Relaxed structures: In6Ga2Te7S

A uniaxial stress strained In6Ga2Te7S along [100]. Positive strain is tensile. Indices refer to the conventional cell of the ordered crystal (Amm2). On the tetragonal axes of the simpler crystal in which S and Te aren't told apart, [100] is of the type <001>. The atoms and the rest of the lattice relaxed, so that the only stress is the imposed one.

In6Ga2Te7S (Amm2), relaxed in PBE (VASP):
{"group": "Amm2", "cell": {"a": 6.958, "b": 12.046, "c": 12.113}, "sites": [["Ga", "4c", 0.2491, 0, 0.4997], ["In", "4c", 0.2568, 0, 0.9949], ["In", "8f", 0.255, 0.2468, 0.7476], ["S", "2b", 0.5, 0, 0.8412], ["Te", "2a", 0, 0, 0.3302], ["Te", "2a", 0, 0, 0.6702], ["Te", "2b", 0.5, 0, 0.1853], ["Te", "4d", 0, 0.1843, 0.9967], ["Te", "4e", 0.5, 0.1696, 0.5]]}

In6Ga2Te7S (Amm2), relaxed in PBEsol (SIESTA):
{"group": "Amm2", "cell": {"a": 6.854, "b": 11.67, "c": 11.725}, "sites": [["Ga", "4c", 0.2484, 0, 0.4994], ["In", "4c", 0.2568, 0, 0.9933], ["In", "8f", 0.2566, 0.2451, 0.7492], ["S", "2b", 0.5, 0, 0.8312], ["Te", "2a", 0, 0, 0.323], ["Te", "2a", 0, 0, 0.6775], ["Te", "2b", 0.5, 0, 0.1902], ["Te", "4d", 0, 0.1908, 0.9978], ["Te", "4e", 0.5, 0.176, 0.5003]]}

In6Ga2Te7S (Amm2), -2% uniaxial strain along [100], relaxed in r2SCAN (VASP):
{"group": "Amm2", "cell": {"a": 6.782, "b": 12.088, "c": 12.115}, "sites": [["Ga", "4c", 0.2488, 0, 0.501], ["In", "4c", 0.2563, 0, 0.9935], ["In", "8f", 0.256, 0.2462, 0.7478], ["S", "2b", 0.5, 0, 0.8395], ["Te", "2a", 0, 0, 0.3329], ["Te", "2a", 0, 0, 0.6709], ["Te", "2b", 0.5, 0, 0.1825], ["Te", "4d", 0, 0.183, 0.9958], ["Te", "4e", 0.5, 0.1677, 0.5012]]}

In6Ga2Te7S (Amm2), -2% uniaxial strain along [100], relaxed in PBE (VASP):
{"group": "Amm2", "cell": {"a": 6.819, "b": 12.113, "c": 12.165}, "sites": [["Ga", "4c", 0.249, 0, 0.5004], ["In", "4c", 0.2562, 0, 0.9944], ["In", "8f", 0.254, 0.247, 0.7475], ["S", "2b", 0.5, 0, 0.8397], ["Te", "2a", 0, 0, 0.3302], ["Te", "2a", 0, 0, 0.6719], ["Te", "2b", 0.5, 0, 0.1854], ["Te", "4d", 0, 0.1852, 0.9964], ["Te", "4e", 0.5, 0.1703, 0.5002]]}

In6Ga2Te7S (Amm2), -2% uniaxial strain along [100], relaxed in PBEsol (SIESTA):
{"group": "Amm2", "cell": {"a": 6.717, "b": 11.742, "c": 11.797}, "sites": [["Ga", "4c", 0.2485, 0, 0.5], ["In", "4c", 0.2562, 0, 0.9929], ["In", "8f", 0.2558, 0.2453, 0.7491], ["S", "2b", 0.5, 0, 0.8302], ["Te", "2a", 0, 0, 0.3233], ["Te", "2a", 0, 0, 0.6786], ["Te", "2b", 0.5, 0, 0.19], ["Te", "4d", 0, 0.1914, 0.9976], ["Te", "4e", 0.5, 0.1765, 0.5003]]}

In6Ga2Te7S (Amm2), -1% uniaxial strain along [100], relaxed in r2SCAN (VASP):
{"group": "Amm2", "cell": {"a": 6.851, "b": 12.05, "c": 12.077}, "sites": [["Ga", "4c", 0.2488, 0, 0.5008], ["In", "4c", 0.2566, 0, 0.9936], ["In", "8f", 0.2563, 0.2464, 0.7479], ["S", "2b", 0.5, 0, 0.84], ["Te", "2a", 0, 0, 0.3328], ["Te", "2a", 0, 0, 0.6703], ["Te", "2b", 0.5, 0, 0.1825], ["Te", "4d", 0, 0.1826, 0.996], ["Te", "4e", 0.5, 0.1675, 0.5011]]}

In6Ga2Te7S (Amm2), -1% uniaxial strain along [100], relaxed in PBE (VASP):
{"group": "Amm2", "cell": {"a": 6.889, "b": 12.078, "c": 12.139}, "sites": [["Ga", "4c", 0.249, 0, 0.5001], ["In", "4c", 0.2565, 0, 0.9947], ["In", "8f", 0.2545, 0.2469, 0.7475], ["S", "2b", 0.5, 0, 0.8405], ["Te", "2a", 0, 0, 0.3302], ["Te", "2a", 0, 0, 0.671], ["Te", "2b", 0.5, 0, 0.1854], ["Te", "4d", 0, 0.1847, 0.9966], ["Te", "4e", 0.5, 0.17, 0.5001]]}

In6Ga2Te7S (Amm2), -1% uniaxial strain along [100], relaxed in PBEsol (SIESTA):
{"group": "Amm2", "cell": {"a": 6.785, "b": 11.707, "c": 11.76}, "sites": [["Ga", "4c", 0.2485, 0, 0.4998], ["In", "4c", 0.2565, 0, 0.993], ["In", "8f", 0.2562, 0.2452, 0.7491], ["S", "2b", 0.5, 0, 0.8306], ["Te", "2a", 0, 0, 0.3233], ["Te", "2a", 0, 0, 0.6781], ["Te", "2b", 0.5, 0, 0.1901], ["Te", "4d", 0, 0.1911, 0.9976], ["Te", "4e", 0.5, 0.1762, 0.5003]]}

In6Ga2Te7S (Amm2), +1% uniaxial strain along [100], relaxed in r2SCAN (VASP):
{"group": "Amm2", "cell": {"a": 6.989, "b": 11.985, "c": 12.013}, "sites": [["Ga", "4c", 0.249, 0, 0.5003], ["In", "4c", 0.2572, 0, 0.9937], ["In", "8f", 0.2569, 0.2464, 0.748], ["S", "2b", 0.5, 0, 0.8409], ["Te", "2a", 0, 0, 0.3328], ["Te", "2a", 0, 0, 0.6692], ["Te", "2b", 0.5, 0, 0.1823], ["Te", "4d", 0, 0.1817, 0.9962], ["Te", "4e", 0.5, 0.167, 0.501]]}

In6Ga2Te7S (Amm2), +1% uniaxial strain along [100], relaxed in PBE (VASP):
{"group": "Amm2", "cell": {"a": 7.028, "b": 12.015, "c": 12.084}, "sites": [["Ga", "4c", 0.249, 0, 0.4994], ["In", "4c", 0.2572, 0, 0.9951], ["In", "8f", 0.2555, 0.2467, 0.7477], ["S", "2b", 0.5, 0, 0.8418], ["Te", "2a", 0, 0, 0.3302], ["Te", "2a", 0, 0, 0.6695], ["Te", "2b", 0.5, 0, 0.1852], ["Te", "4d", 0, 0.1838, 0.9968], ["Te", "4e", 0.5, 0.1693, 0.4999]]}

In6Ga2Te7S (Amm2), +1% uniaxial strain along [100], relaxed in PBEsol (SIESTA):
{"group": "Amm2", "cell": {"a": 6.923, "b": 11.639, "c": 11.693}, "sites": [["Ga", "4c", 0.2484, 0, 0.4991], ["In", "4c", 0.2571, 0, 0.9934], ["In", "8f", 0.257, 0.245, 0.7493], ["S", "2b", 0.5, 0, 0.8316], ["Te", "2a", 0, 0, 0.3229], ["Te", "2a", 0, 0, 0.6771], ["Te", "2b", 0.5, 0, 0.1901], ["Te", "4d", 0, 0.1904, 0.9979], ["Te", "4e", 0.5, 0.1757, 0.5003]]}

In6Ga2Te7S (Amm2), +2% uniaxial strain along [100], relaxed in r2SCAN (VASP):
{"group": "Amm2", "cell": {"a": 7.059, "b": 11.956, "c": 11.982}, "sites": [["Ga", "4c", 0.2487, 0, 0.5001], ["In", "4c", 0.2575, 0, 0.9938], ["In", "8f", 0.2572, 0.2464, 0.7481], ["S", "2b", 0.5, 0, 0.8415], ["Te", "2a", 0, 0, 0.3327], ["Te", "2a", 0, 0, 0.6687], ["Te", "2b", 0.5, 0, 0.1822], ["Te", "4d", 0, 0.1813, 0.9963], ["Te", "4e", 0.5, 0.1667, 0.501]]}

In6Ga2Te7S (Amm2), +2% uniaxial strain along [100], relaxed in PBE (VASP):
{"group": "Amm2", "cell": {"a": 7.097, "b": 11.986, "c": 12.054}, "sites": [["Ga", "4c", 0.249, 0, 0.4992], ["In", "4c", 0.2575, 0, 0.9952], ["In", "8f", 0.2556, 0.2467, 0.7478], ["S", "2b", 0.5, 0, 0.8423], ["Te", "2a", 0, 0, 0.3302], ["Te", "2a", 0, 0, 0.669], ["Te", "2b", 0.5, 0, 0.1851], ["Te", "4d", 0, 0.1833, 0.9968], ["Te", "4e", 0.5, 0.169, 0.5]]}

In6Ga2Te7S (Amm2), +2% uniaxial strain along [100], relaxed in PBEsol (SIESTA):
{"group": "Amm2", "cell": {"a": 6.991, "b": 11.59, "c": 11.638}, "sites": [["Ga", "4c", 0.2478, 0, 0.4988], ["In", "4c", 0.2571, 0, 0.9932], ["In", "8f", 0.2575, 0.2447, 0.7493], ["S", "2b", 0.5, 0, 0.8314], ["Te", "2a", 0, 0, 0.3219], ["Te", "2a", 0, 0, 0.6776], ["Te", "2b", 0.5, 0, 0.1902], ["Te", "4d", 0, 0.1909, 0.9984], ["Te", "4e", 0.5, 0.1757, 0.5005]]}

In6Ga2Te7S (Amm2), +2% uniaxial strain along [100], other dimensions held, relaxed in r2SCAN (VASP):
{"group": "Amm2", "cell": {"a": 7.059, "b": 12.016, "c": 12.045}, "sites": [["Ga", "4c", 0.2488, 0, 0.5002], ["In", "4c", 0.2575, 0, 0.994], ["In", "8f", 0.2569, 0.2466, 0.748], ["S", "2b", 0.5, 0, 0.8424], ["Te", "2a", 0, 0, 0.3336], ["Te", "2a", 0, 0, 0.6679], ["Te", "2b", 0.5, 0, 0.1816], ["Te", "4d", 0, 0.1805, 0.9961], ["Te", "4e", 0.5, 0.1661, 0.501]]}

In6Ga2Te7S (Amm2), +2% uniaxial strain along [100], other dimensions held, relaxed in PBE (VASP):
{"group": "Amm2", "cell": {"a": 7.097, "b": 12.046, "c": 12.113}, "sites": [["Ga", "4c", 0.2491, 0, 0.4994], ["In", "4c", 0.2575, 0, 0.9952], ["In", "8f", 0.2553, 0.2471, 0.7476], ["S", "2b", 0.5, 0, 0.8432], ["Te", "2a", 0, 0, 0.3311], ["Te", "2a", 0, 0, 0.6683], ["Te", "2b", 0.5, 0, 0.1844], ["Te", "4d", 0, 0.1825, 0.9967], ["Te", "4e", 0.5, 0.1683, 0.5]]}

In6Ga2Te7S (Amm2), +2% uniaxial strain along [100], other dimensions held, relaxed in PBEsol (SIESTA):
{"group": "Amm2", "cell": {"a": 6.991, "b": 11.666, "c": 11.725}, "sites": [["Ga", "4c", 0.2483, 0, 0.4988], ["In", "4c", 0.2573, 0, 0.9938], ["In", "8f", 0.2571, 0.2445, 0.7491], ["S", "2b", 0.5, 0, 0.8332], ["Te", "2a", 0, 0, 0.3236], ["Te", "2a", 0, 0, 0.6759], ["Te", "2b", 0.5, 0, 0.1895], ["Te", "4d", 0, 0.1895, 0.9978], ["Te", "4e", 0.5, 0.1748, 0.5004]]}
